Relaxed structures: Sb4STe5

Sheets with different numbers of (100) layers were taken from layered Sb4STe5, stacked as in the bulk. Indices refer to the conventional cell of the ordered crystal (C2/m). On the hexagonal axes of the simpler crystal in which S and Te aren't told apart, (100) is of the type {0001}. Each sheet stands free in vacuum, and its atoms and in-plane lattice relaxed.

Sb4STe5 (C2/m), relaxed in rVV10 (our DFT code):
{"group": "C2/m", "cell": {"a": 20.41, "b": 4.315, "c": 7.463, "beta": 96.99}, "sites": [["S", "2d", 0, 0.5, 0.5], ["Sb", "4i", 0.0886, 0, 0.6821], ["Sb", "4i", 0.0957, 0.5, 0.2057], ["Te", "2a", 0, 0, 0], ["Te", "4i", 0.1739, 0.5, 0.886], ["Te", "4i", 0.1833, 0, 0.3942]]}

Sb4STe5 (C2/m), relaxed in r2SCAN+D3(BJ) (our DFT code):
{"group": "C2/m", "cell": {"a": 20.608, "b": 4.213, "c": 7.277, "beta": 96.78}, "sites": [["S", "2d", 0, 0.5, 0.5], ["Sb", "4i", 0.0855, 0, 0.6796], ["Sb", "4i", 0.0934, 0.5, 0.2041], ["Te", "2a", 0, 0, 0], ["Te", "4i", 0.1686, 0.5, 0.883], ["Te", "4i", 0.179, 0, 0.3925]]}

A sheet of Sb4STe5 (C2/m), 1 layer, relaxed in HSE06+D3 (VASP):
10
Lattice="4.1768 0 0 0 7.2224 0 0 0 20.4312" pbc="T T F"
Te 0 2.411 6.544
Te 2.088 5.962 6.782
Sb 2.088 1.251 8.285
Sb 0 4.696 8.474
Te 0 0 10.216
S 2.088 3.611 10.216
Sb 0 2.526 11.957
Sb 2.088 5.971 12.147
Te 2.088 1.26 13.649
Te 0 4.811 13.888

A sheet of Sb4STe5 (C2/m), 1 layer, relaxed in rVV10 (our DFT code):
10
Lattice="4.2733 0 0 0 7.3972 0 0 0 20.4312" pbc="T T F"
Te 0 2.473 6.458
Te 2.137 6.104 6.684
Sb 2.137 1.276 8.236
Sb 0 4.812 8.42
Te 0 0 10.216
S 2.137 3.699 10.216
Sb 0 2.585 12.011
Sb 2.137 6.121 12.196
Te 2.137 1.293 13.747
Te 0 4.924 13.973

A sheet of Sb4STe5 (C2/m), 1 layer, relaxed in r2SCAN+D3(BJ) (our DFT code):
10
Lattice="4.1978 0 0 0 7.2582 0 0 0 20.4312" pbc="T T F"
Te 0 2.419 6.525
Te 2.099 5.986 6.762
Sb 2.099 1.248 8.277
Sb 0 4.715 8.467
Te 0 0 10.216
S 2.099 3.629 10.216
Sb 0 2.543 11.964
Sb 2.099 6.01 12.155
Te 2.099 1.272 13.669
Te 0 4.839 13.906

A sheet of Sb4STe5 (C2/m), 2 layers, relaxed in HSE06+D3 (VASP):
20
Lattice="4.1823 0 0 0 7.2308 0 0 0 30.5788" pbc="T T F"
Te 0 2.414 6.502
Te 2.091 5.966 6.74
Sb 2.091 1.25 8.235
Sb 0 4.7 8.433
Te 0 0.002 10.164
S 2.091 3.616 10.169
Sb 0 2.523 11.915
Sb 2.091 5.971 12.075
Te 2.091 1.25 13.601
Te 0 4.821 13.829
Te 2.091 3.621 16.75
Te 0 7.192 16.978
Sb 0 2.471 18.504
Sb 2.091 5.919 18.664
Te 2.091 1.209 20.414
S 0 4.826 20.41
Sb 2.091 3.742 22.146
Sb 0 7.192 22.343
Te 0 2.476 23.839
Te 2.091 6.028 24.077

A sheet of Sb4STe5 (C2/m), 2 layers, relaxed in rVV10 (our DFT code):
20
Lattice="4.2925 0 0 0 7.424 0 0 0 30.5788" pbc="T T F"
Te 0 2.483 6.437
Te 2.146 6.118 6.664
Sb 2.146 1.277 8.195
Sb 0 4.828 8.399
Te 0 0.004 10.174
S 2.146 3.709 10.19
Sb 0 2.579 11.992
Sb 2.146 6.132 12.118
Te 2.146 1.272 13.723
Te 0 4.953 13.914
Te 2.146 3.714 16.664
Te 0 7.396 16.856
Sb 0 2.536 18.461
Sb 2.146 6.088 18.587
Te 2.146 1.24 20.405
S 0 4.959 20.388
Sb 2.146 3.839 22.179
Sb 0 7.39 22.384
Te 0 2.55 23.914
Te 2.146 6.184 24.142

A sheet of Sb4STe5 (C2/m), 2 layers, relaxed in r2SCAN+D3(BJ) (our DFT code):
20
Lattice="4.2052 0 0 0 7.2667 0 0 0 30.5788" pbc="T T F"
Te 0 2.425 6.472
Te 2.103 5.991 6.713
Sb 2.103 1.251 8.211
Sb 0 4.724 8.42
Te 0 0.006 10.151
S 2.103 3.639 10.169
Sb 0 2.539 11.918
Sb 2.103 6.011 12.062
Te 2.103 1.258 13.617
Te 0 4.854 13.826
Te 2.103 3.63 16.753
Te 0 7.226 16.962
Sb 0 2.473 18.517
Sb 2.103 5.945 18.661
Te 2.103 1.211 20.428
S 0 4.845 20.41
Sb 2.103 3.76 22.159
Sb 0 7.233 22.368
Te 0 2.493 23.866
Te 2.103 6.059 24.107
